Relaxed structures: TiNbMoGa

One point defect at a time was put into TiNbMoGa: Nb-on-Ti antisite; Ti-on-Nb antisite. The perfect cell has 32 atoms. Its lattice was held, and the atoms relaxed.

A neutral Nb-on-Ti antisite in TiNbMoGa (P4mm), 32-atom cell, relaxed in r2SCAN:
{"group": "I4mm", "cell": {"a": 9.267, "c": 12.028}, "sites": [["Ga", "8d", 0, 0.2502, 0.8755], ["Ga", "8d", 0, 0.2531, 0.3747], ["Mo", "8d", 0, 0.2497, 0.1208], ["Mo", "8d", 0, 0.2507, 0.6206], ["Nb", "2a", 0, 0, 0.2456], ["Nb", "2a", 0, 0, 0.4976], ["Nb", "2a", 0, 0, 0.745], ["Nb", "4b", 0, 0.5, 0.2432], ["Nb", "8c", 0.2499, 0.2499, 0.7438], ["Ti", "2a", 0, 0, 0.9995], ["Ti", "4b", 0, 0.5, 0.0004], ["Ti", "8c", 0.2494, 0.2494, 0.9999]]}

A neutral Nb-on-Ti antisite in TiNbMoGa (P4mm), 32-atom cell, relaxed in PBEsol:
{"group": "I4mm", "cell": {"a": 9.196, "c": 11.93}, "sites": [["Ga", "8d", 0, 0.2502, 0.8756], ["Ga", "8d", 0, 0.2531, 0.3748], ["Mo", "8d", 0, 0.2496, 0.1205], ["Mo", "8d", 0, 0.2508, 0.6204], ["Nb", "2a", 0, 0, 0.2457], ["Nb", "2a", 0, 0, 0.4975], ["Nb", "2a", 0, 0, 0.7451], ["Nb", "4b", 0, 0.5, 0.2433], ["Nb", "8c", 0.2499, 0.2499, 0.744], ["Ti", "2a", 0, 0, 0.9996], ["Ti", "4b", 0, 0.5, 0.0004], ["Ti", "8c", 0.2494, 0.2494, 0.9999]]}

A neutral Ti-on-Nb antisite in TiNbMoGa (P4mm), 32-atom cell, relaxed in r2SCAN:
{"group": "I4mm", "cell": {"a": 9.267, "c": 12.028}, "sites": [["Ga", "8d", 0, 0.2474, 0.3744], ["Ga", "8d", 0, 0.2495, 0.8758], ["Mo", "8d", 0, 0.2497, 0.121], ["Mo", "8d", 0, 0.2501, 0.6212], ["Nb", "2a", 0, 0, 0.7436], ["Nb", "4b", 0, 0.5, 0.2448], ["Nb", "8c", 0.2495, 0.2495, 0.2435], ["Ti", "2a", 0, 0, 0.0004], ["Ti", "2a", 0, 0, 0.2413], ["Ti", "2a", 0, 0, 0.5011], ["Ti", "4b", 0, 0.5, 0.4988], ["Ti", "8c", 0.2497, 0.2497, 0.4997]]}

A neutral Ti-on-Nb antisite in TiNbMoGa (P4mm), 32-atom cell, relaxed in PBEsol:
{"group": "I4mm", "cell": {"a": 9.196, "c": 11.93}, "sites": [["Ga", "8d", 0, 0.2473, 0.3745], ["Ga", "8d", 0, 0.2495, 0.8759], ["Mo", "8d", 0, 0.2495, 0.1208], ["Mo", "8d", 0, 0.2502, 0.6208], ["Nb", "2a", 0, 0, 0.7438], ["Nb", "4b", 0, 0.5, 0.2451], ["Nb", "8c", 0.2496, 0.2496, 0.2437], ["Ti", "2a", 0, 0, 0.0004], ["Ti", "2a", 0, 0, 0.2414], ["Ti", "2a", 0, 0, 0.5011], ["Ti", "4b", 0, 0.5, 0.4988], ["Ti", "8c", 0.2497, 0.2497, 0.4997]]}
